Relaxed structures: MnPd2In

Biaxial strain was applied to MnPd2In in the (001) plane. Positive strain is tensile. The atoms and the rest of the lattice relaxed, so that the only stress is the imposed one.

MnPd2In (Fm-3m), spin-polarized, relaxed in PBEsol (VASP):
{"group": "Fm-3m", "cell": {"a": 6.308}, "sites": [["In", "4b", 0, 0, 0.5], ["Mn", "4a", 0, 0, 0], ["Pd", "8c", 0.25, 0.25, 0.25]]}

MnPd2In (Fm-3m), spin-polarized, relaxed in LDA (GPAW):
{"group": "Fm-3m", "cell": {"a": 6.232}, "sites": [["In", "4b", 0, 0, 0.5], ["Mn", "4a", 0, 0, 0], ["Pd", "8c", 0.25, 0.25, 0.25]]}

MnPd2In (Fm-3m), +1% biaxial strain in the (001) plane, spin-polarized, relaxed in PBEsol (VASP):
{"group": "I4/mmm", "cell": {"a": 4.505, "c": 6.192}, "sites": [["In", "2b", 0, 0, 0.5], ["Mn", "2a", 0, 0, 0], ["Pd", "4d", 0, 0.5, 0.25]]}

MnPd2In (Fm-3m), +1% biaxial strain in the (001) plane, spin-polarized, relaxed in LDA (GPAW):
{"group": "I4/mmm", "cell": {"a": 4.451, "c": 6.107}, "sites": [["In", "2b", 0, 0, 0.5], ["Mn", "2a", 0, 0, 0], ["Pd", "4d", 0, 0.5, 0.25]]}

MnPd2In (Fm-3m), +1% biaxial strain in the (001) plane, spin-polarized, relaxed in r2SCAN (our DFT code):
{"group": "I4/mmm", "cell": {"a": 4.553, "c": 6.269}, "sites": [["In", "2b", 0, 0, 0.5], ["Mn", "2a", 0, 0, 0], ["Pd", "4d", 0, 0.5, 0.25]]}

MnPd2In (Fm-3m), +2% biaxial strain in the (001) plane, spin-polarized, relaxed in PBEsol (VASP):
{"group": "I4/mmm", "cell": {"a": 4.549, "c": 6.089}, "sites": [["In", "2b", 0, 0, 0.5], ["Mn", "2a", 0, 0, 0], ["Pd", "4d", 0, 0.5, 0.25]]}

MnPd2In (Fm-3m), +2% biaxial strain in the (001) plane, spin-polarized, relaxed in LDA (GPAW):
{"group": "I4/mmm", "cell": {"a": 4.495, "c": 6.0}, "sites": [["In", "2b", 0, 0, 0.5], ["Mn", "2a", 0, 0, 0], ["Pd", "4d", 0, 0.5, 0.25]]}

MnPd2In (Fm-3m), +2% biaxial strain in the (001) plane, spin-polarized, relaxed in r2SCAN (our DFT code):
{"group": "I4/mmm", "cell": {"a": 4.598, "c": 6.175}, "sites": [["In", "2b", 0, 0, 0.5], ["Mn", "2a", 0, 0, 0], ["Pd", "4d", 0, 0.5, 0.25]]}

MnPd2In (Fm-3m), +3% biaxial strain in the (001) plane, spin-polarized, relaxed in PBEsol (VASP):
{"group": "I4/mmm", "cell": {"a": 4.594, "c": 5.961}, "sites": [["In", "2b", 0, 0, 0.5], ["Mn", "2a", 0, 0, 0], ["Pd", "4d", 0, 0.5, 0.25]]}

MnPd2In (Fm-3m), +3% biaxial strain in the (001) plane, spin-polarized, relaxed in LDA (GPAW):
{"group": "I4/mmm", "cell": {"a": 4.539, "c": 5.867}, "sites": [["In", "2b", 0, 0, 0.5], ["Mn", "2a", 0, 0, 0], ["Pd", "4d", 0, 0.5, 0.25]]}

MnPd2In (Fm-3m), +3% biaxial strain in the (001) plane, spin-polarized, relaxed in r2SCAN (our DFT code):
{"group": "I4/mmm", "cell": {"a": 4.643, "c": 6.066}, "sites": [["In", "2b", 0, 0, 0.5], ["Mn", "2a", 0, 0, 0], ["Pd", "4d", 0, 0.5, 0.25]]}

MnPd2In (Fm-3m), +3% biaxial strain in the (001) plane, other dimensions held, spin-polarized, relaxed in PBEsol (VASP):
{"group": "I4/mmm", "cell": {"a": 4.594, "c": 6.308}, "sites": [["In", "2b", 0, 0, 0.5], ["Mn", "2a", 0, 0, 0], ["Pd", "4d", 0, 0.5, 0.25]]}

MnPd2In (Fm-3m), +3% biaxial strain in the (001) plane, other dimensions held, spin-polarized, relaxed in LDA (GPAW):
{"group": "I4/mmm", "cell": {"a": 4.539, "c": 6.232}, "sites": [["In", "2b", 0, 0, 0.5], ["Mn", "2a", 0, 0, 0], ["Pd", "4d", 0, 0.5, 0.25]]}

MnPd2In (Fm-3m), +3% biaxial strain in the (001) plane, other dimensions held, spin-polarized, relaxed in r2SCAN (our DFT code):
{"group": "I4/mmm", "cell": {"a": 4.643, "c": 6.375}, "sites": [["In", "2b", 0, 0, 0.5], ["Mn", "2a", 0, 0, 0], ["Pd", "4d", 0, 0.5, 0.25]]}
